Crystal record: Y2MnCo2 (Immm)

The starting structure is a calculated one from the Alexandria database (agm002289779).

We optimised the atoms and lattice with plane-wave PBEsol in our DFT code, keeping the symmetry. For comparison we relaxed it with the hybrid HSE06 (our DFT code), the machine-learned potential MACE-MPA-0 and r2SCAN (our DFT code).

Computing times, on virtual CPUs of a shared AMD EPYC server
Method | k-points | One run
PBEsol (our DFT code) | 11×11×11 | 2.6 min on 1 CPU
r2SCAN (our DFT code) | 11×11×11 | 2.4 min on 1 CPU
TM (VASP) | 11×11×11 | not given
HSE06 (our DFT code) | 9×9×9 | 2 min on 16 CPUs
HISS (our DFT code) | 9×9×9 | 80 s on 16 CPUs
MACE-MPA-0 | n/a | under 1 s on 1 CPU
PBEsol+DMFT (w2dynamics) | 10×10×10 | not given
One run is the wall time to compute the 5-atom cell from scratch, at fixed geometry with those k-points, plus any analysis of its bands, orbitals and charges, which differs between methods. DMFT's k-points and times are for primitive cells, which can have fewer atoms, and one run covers its bands and all the iterations of its loop.

The formation energy's elemental references include antiferromagnetic fcc Mn. HSE06 tends to make a metal's bands too wide and its moments too large, so a GGA is often nearer to measurement. The density of states is a broadened average over interpolated bands, and can be 20% or more from the value at the Fermi level itself. Bulk Y2MnCo2 was computed with parallel spins. At its relaxed geometry under PBEsol, the lower of two antiparallel starts ends within 15 meV per magnetic atom, so the true order is left open.

Formation energy (eV/atom): PBEsol gives −0.112, MACE-MPA-0 gives −0.161
Spin moment per atom (μB): PBEsol gives 0.59, HSE06 gives 1.38, r2SCAN gives 0.95
Volume per atom (Å³): PBEsol gives 17.09, MACE-MPA-0 gives 18.22
Bulk modulus (GPa): PBEsol gives 97, MACE-MPA-0 gives 81
Density of states at E_F (states/eV per atom): PBEsol gives 1.13, HSE06 gives 0.40, r2SCAN gives 0.78
Shear modulus (GPa): PBEsol gives 29, MACE-MPA-0 gives 31

It has no band gap in PBEsol, and the states at the Fermi level are mainly Co d and Mn d. It has none in HSE06 or HISS either. Dynamical mean-field theory (PBEsol+DMFT in w2dynamics; U = 7.3 eV and J = 0.88 eV on Co d; U = 6 eV and J = 0.76 eV on Mn d) describes the paramagnet at 600 K. Such results depend on U and J. The paramagnet is a bad metal, in which d electrons of Mn scatter too strongly to form quasiparticles, so it has no mass enhancement. It has unscreened d moments of up to 2.7 μB.

At 0 K, PBEsol finds no imaginary vibration at the zone centre, though HSE06 finds it unstable, with imaginary vibration at the zone centre (down to 202i cm⁻¹).

The crystal is orthorhombic (Immm). Its primitive cell in POSCAR format:
Y2MnCo2
1.0
-1.9535 2.5939 4.2152
1.9535 -2.5939 4.2152
1.9535 2.5939 -4.2152
Mn Co Y
1 2 2
Direct
0 0.5 0.5
0.257 0 0.257
0.743 0 0.743
0.3004 0.3004 0
0.6996 0.6996 0